Relaxed structures from a DFT study of Ta on Zr's site in Pb2ZrTiO6 (R3m)

They can include metastable forms and reference structures, such as a clean host or a free molecule. Learned potentials proposed many of the starting structures, and made any amorphous part.

A periodic cell (O36Pb12TaTi6Zr5, charge +1), relaxed in r2SCAN:
60
Lattice="5.7339 -6.621 -4.7477 -2.867 8.2762 -4.7477 5.7339 6.621 4.7477" pbc="T T T"
O 4.296 2.476 -7.678
Ti 2.833 1.635 -6.235
O 5.734 -1.665 -5.312
O 4.3 0.834 -5.323
O 2.874 3.308 -5.325
O 1.427 5.806 -5.304
O 4.313 5.773 -5.321
O 7.155 5.784 -5.315
Pb 2.881 -1.649 -4.767
Pb 0.008 3.328 -4.762
Pb 5.734 3.309 -4.797
Zr 5.744 0.004 -3.873
Zr 2.874 4.968 -3.878
Zr 8.596 4.962 -3.876
O 4.212 -0.859 -2.853
O 7.244 -0.928 -2.874
O 5.73 1.753 -2.851
O 1.358 4.078 -2.854
O 2.853 6.739 -2.879
O 8.625 6.734 -2.877
O 7.27 9.049 -2.866
O 1.429 9.093 -2.926
O 4.183 9.075 -2.864
O 4.375 4.085 -2.844
O 7.082 4.093 -2.833
Pb 2.885 1.671 -2.461
Pb 5.74 -3.288 -2.445
Pb 8.601 1.733 -2.436
Pb -0.011 6.6 -2.442
Pb 5.737 6.573 -2.441
Ti 2.874 -1.641 -1.492
Ti 8.604 -1.619 -1.493
Ti 0.012 3.292 -1.486
Ti 5.727 3.3 -1.49
Ti 2.897 8.257 -1.492
O 8.584 -0.006 -0.558
O 5.715 4.963 -0.563
O 4.285 7.443 -0.554
O 7.178 7.432 -0.551
O 1.431 7.453 -0.576
O 2.844 9.931 -0.57
O 2.859 0.049 -0.537
O 1.464 2.462 -0.528
O 4.264 2.455 -0.525
O 7.157 2.48 -0.55
O 10.039 2.478 -0.549
O 4.313 12.422 -0.546
Pb 5.747 0.009 -0.054
Pb 2.857 4.957 -0.053
Ta 2.871 1.645 0.859
Zr 8.605 1.656 0.902
Zr 5.725 6.606 0.9
O 2.856 3.306 1.814
O 8.602 3.414 1.901
O 4.21 5.692 1.883
O 7.239 5.737 1.904
O 5.732 8.366 1.896
O 4.371 10.689 1.899
Pb 5.771 3.326 2.309
Pb 5.737 6.614 4.701

A periodic cell (O78Pb26TaTi13Zr12, charge +1), relaxed in r2SCAN:
130
Lattice="11.4679 -3.3105 4.7477 8.6009 1.6552 -9.4954 2.867 8.2762 9.4954" pbc="T T T"
O 9.962 2.415 -7.636
Ti 8.602 1.657 -6.264
O 15.778 0.841 -5.354
O 7.163 0.828 -5.337
O 10.035 0.822 -5.334
O 12.907 0.832 -5.332
O 8.6 3.308 -5.333
Pb 11.461 3.317 -4.784
Zr 11.467 -0.005 -3.876
Zr 17.205 0.015 -3.894
Zr 8.601 4.965 -3.879
O 12.988 -0.886 -2.886
O 15.687 -0.871 -2.889
O 18.724 -0.878 -2.897
O 5.749 1.749 -2.87
O 11.451 1.748 -2.873
O 17.202 1.759 -2.881
O 7.087 4.075 -2.874
O 10.109 4.07 -2.875
O 12.813 4.079 -2.884
Pb 8.61 1.658 -2.469
Pb 14.351 1.666 -2.443
Pb 11.476 6.62 -2.448
Ti 14.341 -1.655 -1.512
Ti 5.747 3.302 -1.501
Ti 11.465 3.3 -1.507
Ti 17.203 3.313 -1.512
O 2.878 0.002 -0.586
O 8.6 0.043 -0.553
O 14.326 0 -0.58
O 4.312 2.469 -0.585
O 7.208 2.459 -0.552
O 9.996 2.457 -0.553
O 12.89 2.475 -0.581
O 15.759 2.483 -0.581
O 18.634 2.478 -0.579
O 11.461 4.955 -0.589
O 17.203 4.975 -0.581
O 10.034 7.436 -0.583
O 12.898 7.441 -0.583
Pb 5.723 -0.018 -0.082
Pb 11.501 -0.009 -0.082
Pb 8.603 4.982 -0.08
Pb 17.209 0.005 -0.042
Pb 14.342 4.963 -0.044
Ta 8.606 1.651 0.84
Zr 2.882 1.649 0.875
Zr 14.34 1.652 0.874
Zr 11.463 6.608 0.868
Zr 17.205 6.625 0.871
O 11.443 -1.528 1.846
O 4.427 0.787 1.846
O 7.172 0.827 1.795
O 10.035 0.827 1.797
O 12.779 0.795 1.846
O 8.603 3.303 1.798
O 7.259 5.695 1.847
O 9.94 5.698 1.844
O 15.851 0.764 1.876
O 2.871 3.406 1.866
O 14.338 3.409 1.867
O 20.071 3.408 1.865
O 12.985 5.738 1.867
O 18.72 5.744 1.868
O 15.68 5.757 1.867
O 11.461 8.363 1.864
Pb 8.604 -1.683 2.287
Pb 14.366 -1.667 2.298
Pb 5.718 3.327 2.293
Pb 11.496 3.32 2.29
Pb 17.206 3.308 2.304
Pb 8.606 8.315 2.295
Pb 14.306 8.258 2.299
Ti 5.714 -0.014 3.239
Ti 11.495 -0.014 3.241
Ti 8.603 4.992 3.241
Ti 14.343 4.964 3.241
Ti 20.071 4.963 3.236
O 10.032 -0.817 4.141
O 5.749 1.655 4.143
O 11.457 1.653 4.146
O 7.174 4.125 4.144
O 10.027 4.124 4.144
O 12.905 -0.824 4.163
O 17.214 1.644 4.166
O 4.299 4.14 4.163
O 12.901 4.134 4.163
O 15.777 4.131 4.167
O 18.64 4.124 4.167
O 8.607 6.614 4.164
O 14.33 6.622 4.169
O 20.069 6.619 4.166
Pb 8.601 1.662 4.681
Pb 14.336 1.662 4.71
Pb 5.727 6.622 4.711
Pb 11.479 6.623 4.71
Pb 17.21 6.612 4.711
Zr 5.738 3.305 5.607
Zr 11.46 3.312 5.607
Zr 17.209 3.304 5.619
Zr 8.606 8.282 5.618
O 7.252 2.433 6.614
O 9.946 2.435 6.615
O 12.981 2.427 6.604
O 15.682 2.433 6.613
O 5.736 5.064 6.604
O 11.466 5.07 6.614
O 17.222 5.057 6.617
O 4.386 7.408 6.613
O 7.081 7.405 6.61
O 10.129 7.413 6.619
O 12.811 7.412 6.622
Pb 11.464 0.007 7.049
Pb 14.337 4.962 7.05
Pb 8.604 4.957 7.051
Ti 14.329 1.659 7.985
Ti 5.733 6.62 7.983
Ti 11.468 6.628 7.989
O 12.898 0.824 8.915
O 14.328 3.32 8.911
O 7.173 5.804 8.913
O 10.035 5.807 8.911
O 12.9 5.806 8.909
O 15.764 5.801 8.911
O 18.646 5.8 8.915
Pb 11.469 3.305 9.452
Zr 14.334 4.974 10.364
O 8.637 6.747 11.342
O 12.815 4.095 11.362
Pb 14.336 4.952 14.202

A periodic cell (O36Pb12TaTi6Zr5, charge +1), relaxed in HSE06:
60
Lattice="5.7339 -6.621 -4.7477 -2.867 8.2762 -4.7477 5.7339 6.621 4.7477" pbc="T T T"
O 4.31 2.481 -7.703
Ti 2.835 1.635 -6.212
O 5.733 -1.675 -5.324
O 4.298 0.838 -5.337
O 2.873 3.301 -5.336
O 1.421 5.813 -5.313
O 4.313 5.776 -5.334
O 7.149 5.789 -5.326
Pb 5.733 3.312 -4.763
Pb 2.881 -1.653 -4.737
Pb 0.007 3.325 -4.727
Zr 5.745 0.002 -3.863
Zr 2.872 4.97 -3.865
Zr 8.597 4.968 -3.865
O 4.21 -0.862 -2.872
O 7.247 -0.931 -2.889
O 5.728 1.748 -2.864
O 1.353 4.077 -2.874
O 4.373 4.087 -2.86
O 7.083 4.093 -2.855
O 2.855 6.742 -2.89
O 8.621 6.738 -2.89
O 1.416 9.101 -2.948
O 4.182 9.073 -2.879
O 7.272 9.05 -2.879
Pb 5.738 -3.283 -2.415
Pb 2.885 1.672 -2.438
Pb 8.606 1.742 -2.403
Pb -0.004 6.597 -2.411
Pb 5.743 6.57 -2.412
Ti 2.875 -1.644 -1.471
Ti 8.605 -1.618 -1.468
Ti 0.01 3.296 -1.472
Ti 5.732 3.305 -1.478
Ti 2.899 8.258 -1.467
O 2.861 0.042 -0.55
O 8.586 -0.018 -0.563
O 7.149 2.485 -0.563
O 10.044 2.479 -0.563
O 5.714 4.955 -0.575
O 4.281 7.45 -0.562
O 7.181 7.438 -0.561
O 1.434 7.457 -0.587
O 2.845 9.925 -0.582
O 4.317 12.424 -0.56
O 1.457 2.466 -0.545
O 4.268 2.457 -0.544
Pb 5.756 0.003 -0.028
Pb 2.858 4.964 -0.031
Ta 2.871 1.646 0.847
Zr 8.607 1.658 0.91
Zr 5.727 6.604 0.911
O 2.857 3.288 1.793
O 8.599 3.409 1.889
O 4.203 5.691 1.866
O 7.24 5.735 1.889
O 5.729 8.36 1.886
O 4.367 10.688 1.88
Pb 5.774 3.332 2.338
Pb 5.732 6.613 4.725

A periodic cell (O36Pb12TaTi6Zr5, net moment 1 μB), relaxed in HSE06:
60
Lattice="5.7339 -6.621 -4.7477 -2.867 8.2762 -4.7477 5.7339 6.621 4.7477" pbc="T T T"
O 4.273 2.516 -7.68
Ti 2.849 1.638 -6.213
O 4.31 0.855 -5.358
O 5.707 -1.658 -5.342
O 2.865 3.292 -5.315
O 1.453 5.773 -5.303
O 4.293 5.777 -5.341
O 7.087 5.775 -5.295
Pb 5.766 3.339 -4.77
Pb -2.76 8.231 -4.773
Pb 2.893 -1.662 -4.742
Pb 0.036 3.352 -4.732
Zr 5.758 0.017 -3.884
Zr 2.875 4.966 -3.872
Zr 8.627 4.967 -3.879
O 7.225 -0.922 -2.896
O 4.209 -0.799 -2.92
O 5.729 1.764 -2.872
O 1.326 4.112 -2.873
O 4.373 4.101 -2.852
O 7.052 4.118 -2.852
O 2.834 6.745 -2.902
O 8.576 6.731 -2.872
O 7.253 9.045 -2.853
O 1.397 9.091 -2.917
O 4.155 9.084 -2.889
Pb 5.787 -3.306 -2.414
Pb 2.891 1.609 -2.418
Pb 8.622 1.736 -2.415
Pb 5.837 6.517 -2.43
Pb 0.063 6.608 -2.428
Ti 2.911 -1.668 -1.54
Ti 8.622 -1.639 -1.487
Ti 0.018 3.301 -1.47
Ti 5.729 3.297 -1.487
Ti 2.927 8.256 -1.474
O 8.536 -0.026 -0.568
O 7.143 2.477 -0.587
O 10.032 2.459 -0.574
O 5.724 4.964 -0.57
O 1.435 7.43 -0.617
O 7.19 7.431 -0.551
O 4.285 7.461 -0.555
O 2.806 9.893 -0.562
O 2.783 0.159 -0.508
O 1.437 2.532 -0.526
O 4.262 2.494 -0.519
O 4.191 12.397 -0.528
Pb 5.788 -0.03 -0.037
Pb 2.86 4.927 -0.015
Ta 2.889 1.632 0.86
Zr 8.634 1.619 0.89
Zr 5.72 6.613 0.897
O 2.826 3.328 1.8
O 8.539 3.371 1.84
O 4.201 5.718 1.884
O 7.218 5.745 1.882
O 5.754 8.362 1.888
O 4.346 10.653 1.886
Pb 5.868 3.315 2.337

A periodic cell (O36Pb12TaTi6Zr5, charge +1), relaxed in DD-RSH-CAM:
60
Lattice="5.7339 -6.621 -4.7477 -2.867 8.2762 -4.7477 5.7339 6.621 4.7477" pbc="T T T"
O 4.313 2.481 -7.719
Ti 2.829 1.633 -6.212
O 5.736 -1.675 -5.335
O 4.292 0.835 -5.346
O 2.872 3.295 -5.342
O 1.421 5.815 -5.324
O 4.313 5.786 -5.342
O 7.146 5.794 -5.333
Pb 5.733 3.311 -4.755
Pb 2.881 -1.651 -4.711
Pb 0.004 3.321 -4.708
Pb 8.596 8.271 -4.744
Zr 5.746 0.004 -3.856
Zr 2.872 4.97 -3.861
Zr 8.597 4.968 -3.863
O 1.415 9.101 -2.964
O 4.213 -0.865 -2.875
O 7.247 -0.924 -2.888
O 5.727 1.751 -2.872
O 1.351 4.08 -2.879
O 4.377 4.091 -2.868
O 7.081 4.091 -2.862
O 2.858 6.738 -2.889
O 8.613 6.735 -2.891
O 4.187 9.069 -2.879
O 7.272 9.052 -2.878
Pb 5.746 -3.292 -2.395
Pb 2.885 1.668 -2.428
Pb 8.607 1.742 -2.386
Pb -0.005 6.613 -2.393
Pb 5.741 6.57 -2.388
Ti 2.875 -1.645 -1.474
Ti 8.605 -1.61 -1.468
Ti 0.01 3.299 -1.474
Ti 5.731 3.303 -1.483
Ti 2.905 8.255 -1.466
O 2.862 0.042 -0.568
O 8.589 -0.017 -0.565
O 1.459 2.465 -0.564
O 4.266 2.456 -0.564
O 7.149 2.486 -0.575
O 10.044 2.481 -0.572
O 5.715 4.95 -0.583
O 4.28 7.445 -0.566
O 7.18 7.437 -0.566
O 1.441 7.453 -0.594
O 2.85 9.919 -0.589
O 4.314 12.426 -0.573
Pb 5.759 0.004 -0.001
Pb 2.86 4.966 -0.001
Ta 2.872 1.645 0.846
Zr 8.608 1.659 0.922
Zr 5.725 6.604 0.921
O 2.858 3.285 1.777
O 8.598 3.41 1.885
O 4.204 5.696 1.871
O 7.239 5.735 1.886
O 5.729 8.361 1.883
O 4.368 10.69 1.876
Pb 5.762 3.321 2.357

A periodic cell (O36Pb12TaTi6Zr5, net moment 1 μB), relaxed in DD-RSH-CAM:
60
Lattice="5.7339 -6.621 -4.7477 -2.867 8.2762 -4.7477 5.7339 6.621 4.7477" pbc="T T T"
O 4.279 2.513 -7.692
Ti 2.845 1.635 -6.211
O 5.713 -1.657 -5.351
O 4.307 0.854 -5.367
O 2.87 3.288 -5.325
O 1.459 5.769 -5.313
O 4.296 5.781 -5.35
O 7.086 5.775 -5.306
Pb -2.762 8.235 -4.751
Pb 2.922 8.249 -4.76
Pb 2.89 -1.664 -4.719
Pb 0.033 3.347 -4.708
Pb 5.763 3.342 -4.75
Zr 5.758 0.018 -3.876
Zr 2.871 4.97 -3.87
Zr 8.63 4.97 -3.875
O 7.23 -0.917 -2.9
O 4.213 -0.806 -2.93
O 5.726 1.766 -2.879
O 1.327 4.107 -2.882
O 4.375 4.104 -2.863
O 7.052 4.115 -2.859
O 2.835 6.746 -2.904
O 8.578 6.734 -2.876
O 7.259 9.046 -2.86
O 1.401 9.096 -2.931
O 4.16 9.074 -2.891
Pb 5.785 -3.307 -2.388
Pb 2.888 1.617 -2.392
Pb 8.617 1.736 -2.388
Pb 5.832 6.517 -2.404
Pb 0.057 6.613 -2.401
Ti 2.909 -1.67 -1.542
Ti 8.622 -1.634 -1.486
Ti 0.017 3.304 -1.473
Ti 5.729 3.299 -1.494
Ti 2.932 8.251 -1.47
O 8.541 -0.025 -0.574
O 7.138 2.474 -0.597
O 10.03 2.465 -0.582
O 5.724 4.962 -0.58
O 1.435 7.436 -0.625
O 7.187 7.431 -0.56
O 4.285 7.454 -0.559
O 2.814 9.888 -0.572
O 2.786 0.165 -0.52
O 1.433 2.534 -0.54
O 4.261 2.499 -0.536
O 4.186 12.393 -0.534
Pb 2.857 4.927 0.006
Ta 2.891 1.631 0.856
Zr 8.636 1.617 0.896
Zr 5.719 6.61 0.906
O 2.826 3.328 1.788
O 8.538 3.367 1.832
O 4.2 5.715 1.88
O 7.22 5.744 1.874
O 5.749 8.363 1.882
O 4.35 10.657 1.88
Pb 5.857 3.309 2.363
